Relaxed structures: HgZn5Se2Te4

In HgZn5Se2Te4, every Hg atom was replaced by Ca or Pb. Each began in the structure of HgZn5Se2Te4, and the atoms and the lattice relaxed within its symmetry.

HgZn5Se2Te4 (P3m1), relaxed in HSE06 (VASP):
{"group": "P3m1", "cell": {"a": 4.282, "c": 21.15}, "sites": [["Hg", "1b", "1/3", "2/3", 0.3437], ["Se", "1b", "1/3", "2/3", 0.7871], ["Se", "1c", "2/3", "1/3", 0.6363], ["Te", "1b", "1/3", "2/3", 0.116], ["Te", "1b", "1/3", "2/3", 0.4754], ["Te", "1c", "2/3", "1/3", 0.2849], ["Te", "1c", "2/3", "1/3", 0.9465], ["Zn", "1b", "1/3", "2/3", 0.6702], ["Zn", "1b", "1/3", "2/3", 0.9904], ["Zn", "1c", "2/3", "1/3", 0.1596], ["Zn", "1c", "2/3", "1/3", 0.5193], ["Zn", "1c", "2/3", "1/3", 0.8205]]}

CaZn5Se2Te4 (P3m1), unstable to distortion according to a learned potential, relaxed in PBEsol (VASP):
{"group": "P3m1", "cell": {"a": 4.231, "c": 21.639}, "sites": [["Ca", "1b", "1/3", "2/3", 0.3436], ["Se", "1b", "1/3", "2/3", 0.7897], ["Se", "1c", "2/3", "1/3", 0.644], ["Te", "1b", "1/3", "2/3", 0.1077], ["Te", "1b", "1/3", "2/3", 0.4862], ["Te", "1c", "2/3", "1/3", 0.2701], ["Te", "1c", "2/3", "1/3", 0.9437], ["Zn", "1b", "1/3", "2/3", 0.6763], ["Zn", "1b", "1/3", "2/3", 0.9863], ["Zn", "1c", "2/3", "1/3", 0.1495], ["Zn", "1c", "2/3", "1/3", 0.531], ["Zn", "1c", "2/3", "1/3", 0.8219]]}

CaZn5Se2Te4 (P3m1), unstable to distortion according to a learned potential, relaxed in r2SCAN (VASP):
{"group": "P3m1", "cell": {"a": 4.27, "c": 21.739}, "sites": [["Ca", "1b", "1/3", "2/3", 0.3434], ["Se", "1b", "1/3", "2/3", 0.7895], ["Se", "1c", "2/3", "1/3", 0.644], ["Te", "1b", "1/3", "2/3", 0.1078], ["Te", "1b", "1/3", "2/3", 0.4864], ["Te", "1c", "2/3", "1/3", 0.2704], ["Te", "1c", "2/3", "1/3", 0.9438], ["Zn", "1b", "1/3", "2/3", 0.6763], ["Zn", "1b", "1/3", "2/3", 0.9861], ["Zn", "1c", "2/3", "1/3", 0.1494], ["Zn", "1c", "2/3", "1/3", 0.5311], ["Zn", "1c", "2/3", "1/3", 0.8219]]}

PbZn5Se2Te4 (P3m1), unstable to distortion according to a learned potential, relaxed in PBEsol (VASP):
{"group": "P3m1", "cell": {"a": 4.202, "c": 22.134}, "sites": [["Pb", "1b", "1/3", "2/3", 0.3434], ["Se", "1b", "1/3", "2/3", 0.7912], ["Se", "1c", "2/3", "1/3", 0.6488], ["Te", "1b", "1/3", "2/3", 0.1034], ["Te", "1b", "1/3", "2/3", 0.4938], ["Te", "1c", "2/3", "1/3", 0.2632], ["Te", "1c", "2/3", "1/3", 0.9422], ["Zn", "1b", "1/3", "2/3", 0.6788], ["Zn", "1b", "1/3", "2/3", 0.9833], ["Zn", "1c", "2/3", "1/3", 0.1437], ["Zn", "1c", "2/3", "1/3", 0.537], ["Zn", "1c", "2/3", "1/3", 0.8212]]}

PbZn5Se2Te4 (P3m1), unstable to distortion according to a learned potential, relaxed in r2SCAN (VASP):
{"group": "P3m1", "cell": {"a": 4.234, "c": 22.307}, "sites": [["Pb", "1b", "1/3", "2/3", 0.3429], ["Se", "1b", "1/3", "2/3", 0.7911], ["Se", "1c", "2/3", "1/3", 0.6491], ["Te", "1b", "1/3", "2/3", 0.1034], ["Te", "1b", "1/3", "2/3", 0.4947], ["Te", "1c", "2/3", "1/3", 0.2631], ["Te", "1c", "2/3", "1/3", 0.9422], ["Zn", "1b", "1/3", "2/3", 0.6786], ["Zn", "1b", "1/3", "2/3", 0.9831], ["Zn", "1c", "2/3", "1/3", 0.1434], ["Zn", "1c", "2/3", "1/3", 0.5374], ["Zn", "1c", "2/3", "1/3", 0.8209]]}

PbZn5Se2Te4 (P3m1), held on the lattice of HgZn5Se2Te4, relaxed in HSE06 (VASP):
{"group": "P3m1", "cell": {"a": 4.282, "c": 21.149}, "sites": [["Pb", "1b", "1/3", "2/3", 0.344], ["Se", "1b", "1/3", "2/3", 0.7928], ["Se", "1c", "2/3", "1/3", 0.6511], ["Te", "1b", "1/3", "2/3", 0.1049], ["Te", "1b", "1/3", "2/3", 0.4958], ["Te", "1c", "2/3", "1/3", 0.265], ["Te", "1c", "2/3", "1/3", 0.943], ["Zn", "1b", "1/3", "2/3", 0.6769], ["Zn", "1b", "1/3", "2/3", 0.9809], ["Zn", "1c", "2/3", "1/3", 0.1414], ["Zn", "1c", "2/3", "1/3", 0.5357], ["Zn", "1c", "2/3", "1/3", 0.8185]]}

PbZn5Se2Te4 (P3m1), held on the lattice of HgZn5Se2Te4, relaxed in PBEsol (VASP):
{"group": "P3m1", "cell": {"a": 4.23, "c": 20.991}, "sites": [["Pb", "1b", "1/3", "2/3", 0.345], ["Se", "1b", "1/3", "2/3", 0.7925], ["Se", "1c", "2/3", "1/3", 0.6513], ["Te", "1b", "1/3", "2/3", 0.1046], ["Te", "1b", "1/3", "2/3", 0.4959], ["Te", "1c", "2/3", "1/3", 0.2643], ["Te", "1c", "2/3", "1/3", 0.9427], ["Zn", "1b", "1/3", "2/3", 0.6768], ["Zn", "1b", "1/3", "2/3", 0.9811], ["Zn", "1c", "2/3", "1/3", 0.1415], ["Zn", "1c", "2/3", "1/3", 0.536], ["Zn", "1c", "2/3", "1/3", 0.8182]]}

PbZn5Se2Te4 (P3m1), held on the lattice of HgZn5Se2Te4, relaxed in r2SCAN (VASP):
{"group": "P3m1", "cell": {"a": 4.262, "c": 21.104}, "sites": [["Pb", "1b", "1/3", "2/3", 0.3445], ["Se", "1b", "1/3", "2/3", 0.7926], ["Se", "1c", "2/3", "1/3", 0.6514], ["Te", "1b", "1/3", "2/3", 0.1044], ["Te", "1b", "1/3", "2/3", 0.4964], ["Te", "1c", "2/3", "1/3", 0.2642], ["Te", "1c", "2/3", "1/3", 0.9428], ["Zn", "1b", "1/3", "2/3", 0.677], ["Zn", "1b", "1/3", "2/3", 0.9807], ["Zn", "1c", "2/3", "1/3", 0.1411], ["Zn", "1c", "2/3", "1/3", 0.5363], ["Zn", "1c", "2/3", "1/3", 0.8186]]}
